Relaxed structures: Sr2Si

One point defect at a time was put into Sr2Si: Si vacancy; Sr vacancy (3-fold site); H interstitial. The perfect cell has 24 atoms. Its lattice was held, and the atoms relaxed.

Sr2Si (Pnma), relaxed in r2SCAN (VASP):
{"group": "Pnma", "cell": {"a": 8.134, "b": 5.148, "c": 9.583}, "sites": [["Si", "4c", 0.2468, 0.25, 0.6014], ["Sr", "4c", 0.0184, 0.75, 0.8262], ["Sr", "4c", 0.1507, 0.75, 0.4215]]}

Sr2Si (Pnma), relaxed in rev-vdW-DF2 (CP2K):
{"group": "Pnma", "cell": {"a": 8.053, "b": 5.106, "c": 9.564}, "sites": [["Si", "4c", 0.2479, 0.25, 0.6038], ["Sr", "4c", 0.0197, 0.75, 0.825], ["Sr", "4c", 0.1517, 0.75, 0.4227]]}

A neutral Sr vacancy (3-fold site) in Sr2Si (Pnma), 24-atom cell, relaxed in r2SCAN (VASP):
23
Lattice="-8.1336 5.1478 0 8.1336 5.1478 0 0 5.1478 -9.5825" pbc="T T T"
Sr 2.705 9.009 -9.056
Sr -5.188 9.009 -8.786
Si 6.064 9.009 -8.666
Si -2.048 9.009 -8.424
Sr 0.179 6.428 -7.83
Sr 0.179 11.59 -7.83
Sr -3.982 6.413 -6.547
Sr 4.151 6.456 -6.547
Si -6.206 9.009 -5.817
Si 1.984 9.009 -5.834
Sr -1.349 3.861 -5.51
Sr -1.184 9.009 -5.473
Si 5.985 6.39 -3.946
Si -2.148 6.48 -3.946
Sr 1.063 6.191 -3.826
Sr -7.071 6.678 -3.826
Sr 3.778 9.009 -3.151
Sr -4.133 9.009 -3.142
Sr -0.044 9.009 -1.579
Si -5.904 6.278 -0.945
Si 2.229 6.592 -0.945
Sr -2.586 6.262 -0.839
Sr 5.548 6.608 -0.839

A neutral Sr vacancy (3-fold site) in Sr2Si (Pnma), 24-atom cell, relaxed in PBEsol (GPAW):
23
Lattice="-7.9723 5.0924 0 7.9723 5.0924 0 0 5.0924 -9.4901" pbc="T T T"
Sr 2.599 8.912 -8.972
Sr -5.087 8.912 -8.713
Si 5.933 8.912 -8.574
Si -1.976 8.912 -8.341
Sr 0.174 6.339 -7.725
Sr 0.174 11.485 -7.725
Sr -3.901 6.34 -6.513
Sr 4.071 6.391 -6.513
Si -6.072 8.912 -5.774
Si 1.952 8.912 -5.784
Sr -1.343 3.819 -5.447
Sr -1.181 8.912 -5.413
Si 5.847 6.323 -3.902
Si -2.125 6.408 -3.902
Sr 1.058 6.13 -3.804
Sr -6.914 6.601 -3.804
Sr -4.06 8.912 -3.066
Sr 3.702 8.912 -3.103
Sr -0.047 8.912 -1.583
Si -5.786 6.215 -0.946
Si 2.186 6.516 -0.946
Sr -2.5 6.186 -0.829
Sr 5.473 6.545 -0.829

A neutral Sr vacancy (3-fold site) in Sr2Si (Pnma), 24-atom cell, relaxed in rev-vdW-DF2 (CP2K):
23
Lattice="-8.0534 5.1062 0 8.0534 5.1062 0 0 5.1062 -9.564" pbc="T T T"
Sr 2.647 8.936 -9.044
Sr -5.141 8.936 -8.782
Si 5.996 8.936 -8.638
Si -2.006 8.936 -8.386
Sr 0.182 6.363 -7.797
Sr 0.182 11.509 -7.797
Sr -3.938 6.363 -6.55
Sr 4.115 6.403 -6.55
Si -6.138 8.936 -5.826
Si 1.974 8.936 -5.836
Sr -1.353 3.83 -5.497
Sr -1.173 8.936 -5.446
Si 5.908 6.342 -3.926
Si -2.145 6.423 -3.926
Sr 1.054 6.134 -3.826
Sr -7 6.631 -3.826
Sr -4.101 8.936 -3.101
Sr 3.729 8.936 -3.144
Sr -0.053 8.936 -1.586
Si -5.846 6.232 -0.962
Si 2.207 6.533 -0.962
Sr -2.528 6.191 -0.837
Sr 5.525 6.574 -0.837

A neutral H interstitial in Sr2Si (Pnma), 24-atom cell, relaxed in r2SCAN (VASP):
25
Lattice="-8.1336 5.1478 0 8.1336 5.1478 0 0 5.1478 -9.5825" pbc="T T T"
Sr -5.396 9.009 -8.986
Sr 2.92 9.009 -8.784
Si 6.147 9.009 -8.748
Si -2.091 9.009 -8.637
Sr 0.152 6.376 -7.945
Sr 0.152 11.641 -7.945
Sr -3.895 6.844 -6.421
Sr -3.895 11.173 -6.421
Si -6.43 9.009 -5.934
Si 2.104 9.009 -5.754
Sr -1.102 9.009 -5.573
Sr 6.626 9.009 -5.624
H -3.394 9.009 -5.457
Sr 1.207 6.393 -4.098
Sr 1.207 11.624 -4.098
Si -1.97 6.425 -3.794
Si 6.164 6.445 -3.794
Sr -4.143 9.009 -3.24
Sr 3.912 9.009 -3.151
Sr -0.177 9.009 -1.801
Sr -0.15 3.861 -1.711
Si 2.05 6.403 -1.038
Si -6.083 6.466 -1.038
Sr -2.841 6.426 -0.776
Sr 5.292 6.444 -0.776

A neutral H interstitial in Sr2Si (Pnma), 24-atom cell, relaxed in PBEsol (GPAW):
25
Lattice="-7.9723 5.0924 0 7.9723 5.0924 0 0 5.0924 -9.4901" pbc="T T T"
Sr -5.3 8.912 -8.892
Sr 2.842 8.912 -8.718
Si 6.033 8.912 -8.642
Si -2.035 8.912 -8.54
Sr 0.15 6.306 -7.846
Sr 0.15 11.517 -7.846
Sr -3.816 6.741 -6.385
Sr -3.816 11.083 -6.385
Si -6.298 8.912 -5.873
Si 2.106 8.912 -5.709
Sr 6.465 8.912 -5.557
Sr -1.067 8.912 -5.519
H -3.356 8.912 -5.432
Sr 1.201 6.331 -4.061
Sr 1.201 11.492 -4.061
Si -1.944 6.368 -3.757
Si 6.028 6.363 -3.757
Sr -4.072 8.912 -3.206
Sr 3.829 8.912 -3.083
Sr -0.175 8.912 -1.793
Sr -0.15 3.819 -1.717
Si 1.998 6.338 -1.035
Si -5.974 6.393 -1.035
Sr -2.768 6.36 -0.762
Sr 5.204 6.371 -0.762

A neutral H interstitial in Sr2Si (Pnma), 24-atom cell, relaxed in rev-vdW-DF2 (CP2K):
25
Lattice="-8.0534 5.1062 0 8.0534 5.1062 0 0 5.1062 -9.564" pbc="T T T"
Sr -5.342 8.936 -8.966
Sr 2.878 8.936 -8.782
Si 6.088 8.936 -8.712
Si -2.052 8.936 -8.598
Sr 0.153 6.322 -7.924
Sr 0.153 11.549 -7.924
Sr -3.851 6.769 -6.417
Sr -3.851 11.102 -6.417
Si -6.375 8.936 -5.938
Si 2.124 8.936 -5.76
Sr -1.073 8.936 -5.556
Sr 6.538 8.936 -5.608
H -3.364 8.936 -5.454
Sr 1.205 6.34 -4.1
Sr 1.205 11.531 -4.1
Si -1.957 6.376 -3.768
Si 6.096 6.389 -3.768
Sr -4.115 8.936 -3.23
Sr 3.86 8.936 -3.123
Sr -0.182 8.936 -1.8
Sr -0.158 3.83 -1.724
Si -6.034 6.413 -1.055
Si 2.02 6.352 -1.055
Sr -2.809 6.375 -0.765
Sr 5.245 6.39 -0.765
